Computed properties of HfZr2PtS8 (C2/m)

This crystal was derived from HfSn2PtS8 (C2/m; itself made from SnS2 by substitution) by replacing Sn by Zr.

How was it computed?
PBEsol: plane-wave DFT (our DFT code), gave the structure
HSE06: hybrid DFT (our DFT code), relaxed for itself
SevenNet-0: machine-learned potential, relaxed for itself

Computing times, on virtual CPUs of a shared AMD EPYC server
Method | k-points | One run
PBEsol (our DFT code) | 5×5×5 | 61 s on 1 CPU
r2SCAN (our DFT code) | 5×5×5 | 63 s on 1 CPU
MVS (VASP) | 5×5×5 | not given
LC-ωPBE (VASP) | 3×3×3 | not given
HSE06 (our DFT code) | 5×5×5 | 1.9 min on 6 CPUs
SevenNet-0 | n/a | under 1 s on 1 CPU
One run is the wall time to compute the 12-atom cell from scratch, at fixed geometry with those k-points, plus any analysis of its bands, orbitals and charges, which differs between methods.

Spin-orbit coupling is left out of the properties listed below, though the crystal holds Pt. The formation energy's elemental references include the S8 molecule.

What does the calculation predict?
Property | PBEsol | HSE06 | SevenNet-0
Band gap (eV) | 0.28 | 1.30 | n/a
Formation energy (eV/atom) | −1.219 | −1.347 | −1.149
Volume per atom (Å³) | 21.30 | 22.44 | 22.56
Bulk modulus (GPa) | 42 | n/a | 35
Harmonic-mean hole mass (m_e) | n/a | 0.63 | n/a

LC-ωPBE typically makes a semiconductor's gap 4.5 eV too wide. The hybrid LC-ωPBE in the program VASP disagrees on the band gap, giving 5.63 eV.

What is known of its stability?
At 0 K, PBEsol finds it unstable, with imaginary vibration at the zone centre (down to 112i cm⁻¹).

Where are the atoms?
data_HfZr2PtS8
_symmetry_space_group_name_H-M 'C2/m'
_symmetry_Int_Tables_number 12
_cell_length_a 11.945
_cell_length_b 7.277
_cell_length_c 7.009
_cell_angle_alpha 90
_cell_angle_beta 122.96
_cell_angle_gamma 90
loop_
_atom_site_label
_atom_site_fract_x
_atom_site_fract_y
_atom_site_fract_z
S1 0.2585 0 0.2519
S2 0.4949 0.2411 0.2565
S3 0.7511 0 0.2484
Zr1 0.25 0.25 0.5
Hf1 0 0.5 0
Pt1 0 0.5 0.5